Relaxed structures: Hf2TiNbN4

In Hf2TiNbN4, every Nb atom was replaced by Zr, Mo or Ru. Each began in the structure of Hf2TiNbN4, and the atoms and the lattice relaxed within its symmetry.

Hf2TiNbN4 (P2/m), relaxed in PBEsol (our DFT code):
{"group": "P2/m", "cell": {"a": 5.362, "b": 3.122, "c": 5.423, "beta": 109.57}, "sites": [["Hf", "1e", 0.5, 0.5, 0], ["Hf", "1g", 0.5, 0, 0.5], ["N", "2m", 0.2479, 0, 0.7556], ["N", "2n", 0.244, 0.5, 0.242], ["Nb", "1f", 0, 0.5, 0.5], ["Ti", "1a", 0, 0, 0]]}

Hf2TiNbN4 (P2/m), relaxed in TM (VASP):
{"group": "P2/m", "cell": {"a": 5.38, "b": 3.136, "c": 5.451, "beta": 109.58}, "sites": [["Hf", "1e", 0.5, 0.5, 0], ["Hf", "1g", 0.5, 0, 0.5], ["N", "2m", 0.2515, 0, 0.7569], ["N", "2n", 0.2475, 0.5, 0.243], ["Nb", "1f", 0, 0.5, 0.5], ["Ti", "1a", 0, 0, 0]]}

Hf2TiNbN4 (P2/m), relaxed in r2SCAN+SOC (our DFT code):
{"group": "P2/m", "cell": {"a": 5.391, "b": 3.143, "c": 5.464, "beta": 109.57}, "sites": [["Hf", "1e", 0.5, 0.5, 0], ["Hf", "1g", 0.5, 0, 0.5], ["N", "2m", 0.2516, 0, 0.7575], ["N", "2n", 0.2475, 0.5, 0.2425], ["Nb", "1f", 0, 0.5, 0.5], ["Ti", "1a", 0, 0, 0]]}

Hf2TiNbN4 (P2/m), relaxed in HSE03 (our DFT code):
{"group": "P2/m", "cell": {"a": 5.371, "b": 3.135, "c": 5.446, "beta": 109.52}, "sites": [["Hf", "1e", 0.5, 0.5, 0], ["Hf", "1g", 0.5, 0, 0.5], ["N", "2m", 0.2498, 0, 0.7578], ["N", "2n", 0.2454, 0.5, 0.2415], ["Nb", "1f", 0, 0.5, 0.5], ["Ti", "1a", 0, 0, 0]]}

Hf2TiNbN4 (P2/m), relaxed in HSE06 (our DFT code):
{"group": "P2/m", "cell": {"a": 5.366, "b": 3.134, "c": 5.445, "beta": 109.53}, "sites": [["Hf", "1e", 0.5, 0.5, 0], ["Hf", "1g", 0.5, 0, 0.5], ["N", "2m", 0.2502, 0, 0.7582], ["N", "2n", 0.2457, 0.5, 0.2413], ["Nb", "1f", 0, 0.5, 0.5], ["Ti", "1a", 0, 0, 0]]}

Hf2TiZrN4 (P2/m), relaxed in TM (VASP):
{"group": "P2/m", "cell": {"a": 5.476, "b": 3.167, "c": 5.478, "beta": 109.55}, "sites": [["Hf", "1e", 0.5, 0.5, 0], ["Hf", "1g", 0.5, 0, 0.5], ["N", "2m", 0.2552, 0, 0.7573], ["N", "2n", 0.2502, 0.5, 0.2442], ["Ti", "1a", 0, 0, 0], ["Zr", "1f", 0, 0.5, 0.5]]}

Hf2TiZrN4 (P2/m), relaxed in r2SCAN+SOC (our DFT code):
{"group": "P2/m", "cell": {"a": 5.488, "b": 3.174, "c": 5.488, "beta": 109.53}, "sites": [["Hf", "1e", 0.5, 0.5, 0], ["Hf", "1g", 0.5, 0, 0.5], ["N", "2m", 0.2548, 0, 0.7569], ["N", "2n", 0.25, 0.5, 0.2445], ["Ti", "1a", 0, 0, 0], ["Zr", "1f", 0, 0.5, 0.5]]}

Hf2TiZrN4 (P2/m), relaxed in HSE03 (our DFT code):
{"group": "P2/m", "cell": {"a": 5.469, "b": 3.168, "c": 5.474, "beta": 109.56}, "sites": [["Hf", "1e", 0.5, 0.5, 0], ["Hf", "1g", 0.5, 0, 0.5], ["N", "2m", 0.2529, 0, 0.7567], ["N", "2n", 0.2478, 0.5, 0.2435], ["Ti", "1a", 0, 0, 0], ["Zr", "1f", 0, 0.5, 0.5]]}

Hf2TiZrN4 (P2/m), relaxed in HSE06 (our DFT code):
{"group": "P2/m", "cell": {"a": 5.466, "b": 3.167, "c": 5.472, "beta": 109.56}, "sites": [["Hf", "1e", 0.5, 0.5, 0], ["Hf", "1g", 0.5, 0, 0.5], ["N", "2m", 0.253, 0, 0.7567], ["N", "2n", 0.248, 0.5, 0.2437], ["Ti", "1a", 0, 0, 0], ["Zr", "1f", 0, 0.5, 0.5]]}

Hf2TiMoN4 (P2/m), unstable to distortion according to a learned potential, relaxed in PBEsol (our DFT code):
{"group": "P2/m", "cell": {"a": 5.292, "b": 3.118, "c": 5.419, "beta": 109.86}, "sites": [["Hf", "1e", 0.5, 0.5, 0], ["Hf", "1g", 0.5, 0, 0.5], ["Mo", "1f", 0, 0.5, 0.5], ["N", "2m", 0.2475, 0, 0.7571], ["N", "2n", 0.2446, 0.5, 0.2401], ["Ti", "1a", 0, 0, 0]]}

Hf2TiMoN4 (P2/m), unstable to distortion according to a learned potential, relaxed in r2SCAN+SOC (our DFT code):
{"group": "P2/m", "cell": {"a": 5.32, "b": 3.14, "c": 5.465, "beta": 109.89}, "sites": [["Hf", "1e", 0.5, 0.5, 0], ["Hf", "1g", 0.5, 0, 0.5], ["Mo", "1f", 0, 0.5, 0.5], ["N", "2m", 0.2518, 0, 0.7603], ["N", "2n", 0.2488, 0.5, 0.2398], ["Ti", "1a", 0, 0, 0]]}

Hf2TiMoN4 (P2/m), unstable to distortion according to a learned potential, relaxed in HSE03 (our DFT code):
{"group": "P2/m", "cell": {"a": 5.299, "b": 3.126, "c": 5.464, "beta": 109.9}, "sites": [["Hf", "1e", 0.5, 0.5, 0], ["Hf", "1g", 0.5, 0, 0.5], ["Mo", "1f", 0, 0.5, 0.5], ["N", "2m", 0.2502, 0, 0.7611], ["N", "2n", 0.2477, 0.5, 0.2378], ["Ti", "1a", 0, 0, 0]]}

Hf2TiMoN4 (P2/m), unstable to distortion according to a learned potential, relaxed in HSE06 (our DFT code):
{"group": "P2/m", "cell": {"a": 5.296, "b": 3.127, "c": 5.462, "beta": 109.91}, "sites": [["Hf", "1e", 0.5, 0.5, 0], ["Hf", "1g", 0.5, 0, 0.5], ["Mo", "1f", 0, 0.5, 0.5], ["N", "2m", 0.2506, 0, 0.7619], ["N", "2n", 0.2482, 0.5, 0.2374], ["Ti", "1a", 0, 0, 0]]}

Hf2TiRuN4 (P2/m), relaxed in PBEsol (our DFT code):
{"group": "P2/m", "cell": {"a": 5.165, "b": 3.183, "c": 5.434, "beta": 110.51}, "sites": [["Hf", "1e", 0.5, 0.5, 0], ["Hf", "1g", 0.5, 0, 0.5], ["N", "2m", 0.2428, 0, 0.7527], ["N", "2n", 0.2461, 0.5, 0.2446], ["Ru", "1f", 0, 0.5, 0.5], ["Ti", "1a", 0, 0, 0]]}

Hf2TiRuN4 (P2/m), relaxed in r2SCAN+SOC (our DFT code):
{"group": "P2/m", "cell": {"a": 5.204, "b": 3.197, "c": 5.485, "beta": 110.33}, "sites": [["Hf", "1e", 0.5, 0.5, 0], ["Hf", "1g", 0.5, 0, 0.5], ["N", "2m", 0.248, 0, 0.7558], ["N", "2n", 0.2498, 0.5, 0.2457], ["Ru", "1f", 0, 0.5, 0.5], ["Ti", "1a", 0, 0, 0]]}

Hf2TiRuN4 (P2/m), relaxed in HSE03 (our DFT code):
{"group": "P2/m", "cell": {"a": 5.184, "b": 3.177, "c": 5.497, "beta": 110.6}, "sites": [["Hf", "1e", 0.5, 0.5, 0], ["Hf", "1g", 0.5, 0, 0.5], ["N", "2m", 0.2421, 0, 0.7523], ["N", "2n", 0.2467, 0.5, 0.2454], ["Ru", "1f", 0, 0.5, 0.5], ["Ti", "1a", 0, 0, 0]]}

Hf2TiRuN4 (P2/m), relaxed in HSE06 (our DFT code):
{"group": "P2/m", "cell": {"a": 5.18, "b": 3.176, "c": 5.499, "beta": 110.63}, "sites": [["Hf", "1e", 0.5, 0.5, 0], ["Hf", "1g", 0.5, 0, 0.5], ["N", "2m", 0.242, 0, 0.7522], ["N", "2n", 0.2471, 0.5, 0.2456], ["Ru", "1f", 0, 0.5, 0.5], ["Ti", "1a", 0, 0, 0]]}

Hf2TiZrN4 (P2/m), held on the lattice of Hf2TiNbN4, relaxed in r2SCAN (our DFT code):
{"group": "P2/m", "cell": {"a": 5.392, "b": 3.144, "c": 5.466, "beta": 109.57}, "sites": [["Hf", "1e", 0.5, 0.5, 0], ["Hf", "1g", 0.5, 0, 0.5], ["N", "2m", 0.2533, 0, 0.7575], ["N", "2n", 0.248, 0.5, 0.2428], ["Ti", "1a", 0, 0, 0], ["Zr", "1f", 0, 0.5, 0.5]]}

Hf2TiZrN4 (P2/m), held on the lattice of Hf2TiNbN4, relaxed in PBEsol (our DFT code):
{"group": "P2/m", "cell": {"a": 5.362, "b": 3.122, "c": 5.423, "beta": 109.57}, "sites": [["Hf", "1e", 0.5, 0.5, 0], ["Hf", "1g", 0.5, 0, 0.5], ["N", "2m", 0.2513, 0, 0.7575], ["N", "2n", 0.2457, 0.5, 0.2414], ["Ti", "1a", 0, 0, 0], ["Zr", "1f", 0, 0.5, 0.5]]}

Hf2TiZrN4 (P2/m), held on the lattice of Hf2TiNbN4, relaxed in r2SCAN+SOC (our DFT code):
{"group": "P2/m", "cell": {"a": 5.391, "b": 3.143, "c": 5.464, "beta": 109.57}, "sites": [["Hf", "1e", 0.5, 0.5, 0], ["Hf", "1g", 0.5, 0, 0.5], ["N", "2m", 0.2535, 0, 0.7576], ["N", "2n", 0.2481, 0.5, 0.2428], ["Ti", "1a", 0, 0, 0], ["Zr", "1f", 0, 0.5, 0.5]]}

Hf2TiZrN4 (P2/m), held on the lattice of Hf2TiNbN4, relaxed in HSE03 (our DFT code):
{"group": "P2/m", "cell": {"a": 5.371, "b": 3.135, "c": 5.445, "beta": 109.52}, "sites": [["Hf", "1e", 0.5, 0.5, 0], ["Hf", "1g", 0.5, 0, 0.5], ["N", "2m", 0.2516, 0, 0.7575], ["N", "2n", 0.246, 0.5, 0.2419], ["Ti", "1a", 0, 0, 0], ["Zr", "1f", 0, 0.5, 0.5]]}

Hf2TiZrN4 (P2/m), held on the lattice of Hf2TiNbN4, relaxed in HSE06 (our DFT code):
{"group": "P2/m", "cell": {"a": 5.367, "b": 3.134, "c": 5.444, "beta": 109.53}, "sites": [["Hf", "1e", 0.5, 0.5, 0], ["Hf", "1g", 0.5, 0, 0.5], ["N", "2m", 0.2517, 0, 0.7575], ["N", "2n", 0.2461, 0.5, 0.242], ["Ti", "1a", 0, 0, 0], ["Zr", "1f", 0, 0.5, 0.5]]}
